Crystal record: Sc2TaTi3Fe6 (I4mm)

Sc2TaTi3Fe6 was modelled from ScTi2Fe3 (P4/mmm) by replacing 25% of the Ti by Ta in an ordered pattern.

Method
The DFT code relaxed the cell in r2SCAN, with the DFT code's soft PAW datasets, plane waves to 500 eV, Gaussian smearing of 0.1 eV. A copy was also relaxed with the hybrid HSE06, PBEsol and the machine-learned potential PET-OMat-S.

Computing times, on virtual CPUs of a shared AMD EPYC server
Method | k-points | One run
r2SCAN | 8×8×8 | 1.9 min on 1 CPU
PBEsol | 8×8×8 | 82 s on 1 CPU
r2SCAN+rVV10 | 8×8×8 | 85 s on 1 CPU
HSE06 | 8×8×8 | 54 s on 16 CPUs
PET-OMat-S | n/a | under 1 s on 1 CPU
One run is the wall time to compute the 12-atom cell from scratch, at fixed geometry with those k-points, plus any analysis of its bands, orbitals and charges, which differs between methods.

The properties listed below are for a state with no moment on Fe. HSE06 tends to make a metal's bands too wide and its moments too large, so a GGA is often nearer to measurement. The density of states is a broadened average over interpolated bands, and can be 20% or more from the value at the Fermi level itself.

Structure
Tetragonal, I4mm (No. 107), with a = 4.235 Å, c = 18.195 Å
Sc 2a (0, 0, 0.9982), 2a (0, 0, 0.4994)
Ta 2a (0, 0, 0.1684)
Ti 2a (0, 0, 0.6681), 2a (0, 0, 0.3341), 2a (0, 0, 0.8329)
Fe 4b (0, 1/2, 0.2501), 4b (0, 1/2, 0.0920), 4b (0, 1/2, 0.4072)

Properties
Property | r2SCAN | HSE06 | PBEsol | PET-OMat-S
Formation energy (eV/atom) | −0.106 | 0.110 | −0.346 | −0.298
Volume per atom (Å³) | 13.60 | 13.56 | 13.28 | 13.81
Bulk modulus (GPa) | n/a | n/a | 186 | 162
Density of states within 0.4 eV of E_F (states/eV per atom) | 0.30 | 0.18 | 0.51 | n/a
Shear modulus (GPa) | n/a | n/a | 92 | 81
Debye temperature from elasticity (K) | n/a | n/a | 480 | 455

It has no band gap in r2SCAN. It has none in HSE06 either.

Stability
At 0 K, r2SCAN finds no imaginary vibration at the zone centre. Its r2SCAN energy of mixing from ScTi2Fe3 and ScTa2Fe3 in the P4/mmm structure is −25 meV/atom.